Relaxed structures: Mg3Pd12Al

One point defect at a time was put into Mg3Pd12Al: Mg vacancy (site 1 of 2); Pd vacancy (site 5 of 5); Mg-on-Pd antisite (site 5 of 5). The perfect cell has 32 atoms. Its lattice was held, and the atoms relaxed.

Mg3Pd12Al (P4/mmm), relaxed in r2SCAN+rVV10:
{"group": "P4/mmm", "cell": {"a": 3.915, "c": 15.482}, "sites": [["Al", "1b", 0, 0, 0.5], ["Mg", "1a", 0, 0, 0], ["Mg", "2g", 0, 0, 0.2531], ["Pd", "1c", 0.5, 0.5, 0], ["Pd", "1d", 0.5, 0.5, 0.5], ["Pd", "2h", 0.5, 0.5, 0.2524], ["Pd", "4i", 0, 0.5, 0.1263], ["Pd", "4i", 0, 0.5, 0.3802]]}

A neutral Mg vacancy (site 1 of 2) in Mg3Pd12Al (P4/mmm), 32-atom cell, relaxed in r2SCAN:
{"group": "I4/mmm", "cell": {"a": 5.561, "c": 31.09}, "sites": [["Al", "4e", 0, 0, 0.2496], ["Mg", "2b", 0, 0, 0.5], ["Mg", "4e", 0, 0, 0.1261], ["Mg", "4e", 0, 0, 0.3767], ["Pd", "4c", 0, 0.5, 0], ["Pd", "4d", 0, 0.5, 0.25], ["Pd", "8g", 0, 0.5, 0.1247], ["Pd", "16m", 0.2464, 0.2464, 0.061], ["Pd", "16m", 0.2495, 0.2495, 0.3105]]}

A neutral Mg vacancy (site 1 of 2) in Mg3Pd12Al (P4/mmm), 32-atom cell, relaxed in PBEsol:
{"group": "I4/mmm", "cell": {"a": 5.528, "c": 30.857}, "sites": [["Al", "4e", 0, 0, 0.2498], ["Mg", "2b", 0, 0, 0.5], ["Mg", "4e", 0, 0, 0.126], ["Mg", "4e", 0, 0, 0.3766], ["Pd", "4c", 0, 0.5, 0], ["Pd", "4d", 0, 0.5, 0.25], ["Pd", "8g", 0, 0.5, 0.1245], ["Pd", "16m", 0.246, 0.246, 0.0608], ["Pd", "16m", 0.2496, 0.2496, 0.3107]]}

A neutral Mg vacancy (site 1 of 2) in Mg3Pd12Al (P4/mmm), 32-atom cell, relaxed in r2SCAN+rVV10:
{"group": "I4/mmm", "cell": {"a": 5.537, "c": 30.965}, "sites": [["Al", "4e", 0, 0, 0.2497], ["Mg", "2b", 0, 0, 0.5], ["Mg", "4e", 0, 0, 0.126], ["Mg", "4e", 0, 0, 0.3768], ["Pd", "4c", 0, 0.5, 0], ["Pd", "4d", 0, 0.5, 0.25], ["Pd", "8g", 0, 0.5, 0.1246], ["Pd", "16m", 0.2462, 0.2462, 0.0609], ["Pd", "16m", 0.2495, 0.2495, 0.3107]]}

A neutral Pd vacancy (site 5 of 5) in Mg3Pd12Al (P4/mmm), 32-atom cell, relaxed in r2SCAN:
31
Lattice="-3.9319 3.9319 0 -3.9319 -3.9319 0 0 -3.9319 15.5452" pbc="T T T"
Mg -3.932 0.008 0.02
Pd -5.887 1.966 0.025
Pd -1.977 1.966 0.025
Mg -3.932 3.924 0.02
Pd -3.932 -1.966 2.012
Pd -5.898 0 2.02
Pd -1.966 0 2.02
Pd -3.932 1.966 2
Mg -3.932 -3.885 4
Pd -5.924 -1.966 3.995
Pd -1.94 -1.966 3.995
Mg -3.932 -0.047 4
Pd -5.898 0 5.889
Pd -1.966 0 5.889
Pd -3.932 1.966 6.087
Pd -5.564 -1.966 7.645
Pd -2.3 -1.966 7.645
Al -3.932 -3.942 7.757
Al -3.932 0.01 7.757
Pd -3.932 -5.898 9.382
Pd -5.898 -3.932 9.544
Pd -1.966 -3.932 9.544
Pd -3.932 -1.966 9.779
Mg -3.932 -3.951 11.593
Pd -5.972 -1.966 11.588
Pd -1.892 -1.966 11.588
Mg -3.932 0.019 11.593
Pd -3.932 -1.966 13.54
Pd -3.932 -5.898 13.618
Pd -5.898 -3.932 13.578
Pd -1.966 -3.932 13.578

A neutral Pd vacancy (site 5 of 5) in Mg3Pd12Al (P4/mmm), 32-atom cell, relaxed in PBEsol:
31
Lattice="-3.909 3.909 0 -3.909 -3.909 0 0 -3.909 15.4287" pbc="T T T"
Mg -3.909 0.006 0.018
Pd -5.855 1.954 0.021
Pd -1.963 1.954 0.021
Mg -3.909 3.903 0.018
Pd -3.909 -1.954 1.989
Pd -5.863 0 1.998
Pd -1.954 0 1.998
Pd -3.909 1.954 1.98
Mg -3.909 -3.854 3.972
Pd -5.893 -1.954 3.953
Pd -1.925 -1.954 3.953
Mg -3.909 -0.055 3.972
Pd -5.863 0 5.849
Pd -1.954 0 5.849
Pd -3.909 1.954 5.995
Pd -5.596 -1.954 7.605
Pd -2.222 -1.954 7.605
Al -3.909 -3.914 7.696
Al -3.909 0.005 7.696
Pd -3.909 -5.863 9.362
Pd -5.863 -3.909 9.492
Pd -1.954 -3.909 9.492
Pd -3.909 -1.954 9.67
Mg -3.909 -3.929 11.504
Pd -5.913 -1.954 11.508
Pd -1.905 -1.954 11.508
Mg -3.909 0.02 11.504
Pd -3.909 -1.954 13.45
Pd -3.909 -5.863 13.505
Pd -5.863 -3.909 13.477
Pd -1.954 -3.909 13.477

A neutral Pd vacancy (site 5 of 5) in Mg3Pd12Al (P4/mmm), 32-atom cell, relaxed in r2SCAN+rVV10:
31
Lattice="-3.9153 3.9153 0 -3.9153 -3.9153 0 0 -3.9153 15.4823" pbc="T T T"
Mg -3.915 0.008 0.02
Pd -5.862 1.958 0.024
Pd -1.969 1.958 0.024
Mg -3.915 3.907 0.02
Pd -3.915 -1.958 1.999
Pd -5.873 0 2.01
Pd -1.958 0 2.01
Pd -3.915 1.958 1.994
Mg -3.915 -3.865 3.985
Pd -5.896 -1.958 3.977
Pd -1.935 -1.958 3.977
Mg -3.915 -0.05 3.985
Pd -5.873 0 5.863
Pd -1.958 0 5.863
Pd -3.915 1.958 6.048
Pd -5.552 -1.958 7.616
Pd -2.279 -1.958 7.616
Al -3.915 -3.926 7.722
Al -3.915 0.011 7.722
Pd -3.915 -5.873 9.357
Pd -5.873 -3.915 9.512
Pd -1.958 -3.915 9.512
Pd -3.915 -1.958 9.736
Mg -3.915 -3.934 11.546
Pd -5.944 -1.958 11.543
Pd -1.887 -1.958 11.543
Mg -3.915 0.019 11.546
Pd -5.873 -3.915 13.524
Pd -1.958 -3.915 13.524
Pd -3.915 -1.958 13.486
Pd -3.915 -5.873 13.563

A neutral Mg-on-Pd antisite (site 5 of 5) in Mg3Pd12Al (P4/mmm), 32-atom cell, relaxed in r2SCAN:
32
Lattice="-3.9319 3.9319 0 -3.9319 -3.9319 0 0 -3.9319 15.5452" pbc="T T T"
Pd -3.932 -1.966 1.948
Pd -5.898 0 1.946
Pd -1.966 0 1.946
Pd -3.932 1.966 1.899
Mg -3.932 -4.075 3.847
Mg -3.932 0.143 3.847
Pd -5.822 -1.966 3.925
Pd -2.041 -1.966 3.925
Mg -3.932 -1.966 5.823
Pd -5.898 0 5.896
Pd -1.966 0 5.896
Pd -3.932 1.966 5.999
Pd -5.718 -1.966 7.761
Pd -2.146 -1.966 7.761
Al -3.932 -4.038 7.879
Al -3.932 0.106 7.879
Pd -3.932 -5.898 9.609
Pd -5.898 -3.932 9.639
Pd -1.966 -3.932 9.639
Pd -3.932 -1.966 9.752
Mg -3.932 -3.934 11.635
Pd -5.923 -1.966 11.639
Pd -1.94 -1.966 11.639
Mg -3.932 0.002 11.635
Pd -3.932 -5.898 13.59
Pd -5.898 -3.932 13.584
Pd -1.966 -3.932 13.584
Pd -3.932 -1.966 13.575
Mg -3.932 -7.859 15.532
Pd -5.891 -5.898 15.528
Pd -1.973 -5.898 15.528
Mg -3.932 -3.936 15.532

A neutral Mg-on-Pd antisite (site 5 of 5) in Mg3Pd12Al (P4/mmm), 32-atom cell, relaxed in PBEsol:
32
Lattice="-3.909 3.909 0 -3.909 -3.909 0 0 -3.909 15.4287" pbc="T T T"
Pd -3.909 -1.954 1.933
Pd -5.863 0 1.927
Pd -1.954 0 1.927
Pd -3.909 1.954 1.88
Mg -3.909 -4.034 3.814
Mg -3.909 0.125 3.814
Pd -5.8 -1.954 3.889
Pd -2.018 -1.954 3.889
Mg -3.909 -1.954 5.791
Pd -5.863 0 5.851
Pd -1.954 0 5.851
Pd -3.909 1.954 5.912
Pd -5.736 -1.954 7.709
Pd -2.082 -1.954 7.709
Al -3.909 -4.027 7.821
Al -3.909 0.118 7.821
Pd -3.909 -5.863 9.584
Pd -5.863 -3.909 9.579
Pd -1.954 -3.909 9.579
Pd -3.909 -1.954 9.643
Mg -3.909 -3.908 11.551
Pd -5.872 -1.954 11.554
Pd -1.946 -1.954 11.554
Mg -3.909 -0.001 11.551
Pd -3.909 -5.863 13.483
Pd -5.863 -3.909 13.483
Pd -1.954 -3.909 13.483
Pd -3.909 -1.954 13.483
Pd -5.853 -5.863 15.411
Pd -1.964 -5.863 15.411
Mg -3.909 -3.913 15.415
Mg 0 -3.905 15.415

A neutral Mg-on-Pd antisite (site 5 of 5) in Mg3Pd12Al (P4/mmm), 32-atom cell, relaxed in r2SCAN+rVV10:
32
Lattice="-3.9153 3.9153 0 -3.9153 -3.9153 0 0 -3.9153 15.4823" pbc="T T T"
Pd -3.915 -1.958 1.937
Pd -5.873 0 1.937
Pd -1.958 0 1.937
Pd -3.915 1.958 1.891
Mg -3.915 -4.052 3.831
Mg -3.915 0.137 3.831
Pd -5.8 -1.958 3.906
Pd -2.031 -1.958 3.906
Mg -3.915 -1.958 5.801
Pd -5.873 0 5.87
Pd -1.958 0 5.87
Pd -3.915 1.958 5.961
Pd -5.704 -1.958 7.731
Pd -2.127 -1.958 7.731
Al -3.915 -4.024 7.844
Al -3.915 0.109 7.844
Pd -3.915 -5.873 9.583
Pd -5.873 -3.915 9.606
Pd -1.958 -3.915 9.606
Pd -3.915 -1.958 9.709
Mg -3.915 -3.917 11.589
Pd -5.896 -1.958 11.594
Pd -1.935 -1.958 11.594
Mg -3.915 0.002 11.589
Pd -3.915 -5.873 13.535
Pd -5.873 -3.915 13.53
Pd -1.958 -3.915 13.53
Pd -3.915 -1.958 13.523
Pd -5.866 -5.873 15.465
Pd -1.965 -5.873 15.465
Mg -3.915 -3.919 15.469
Mg 0 -3.912 15.469
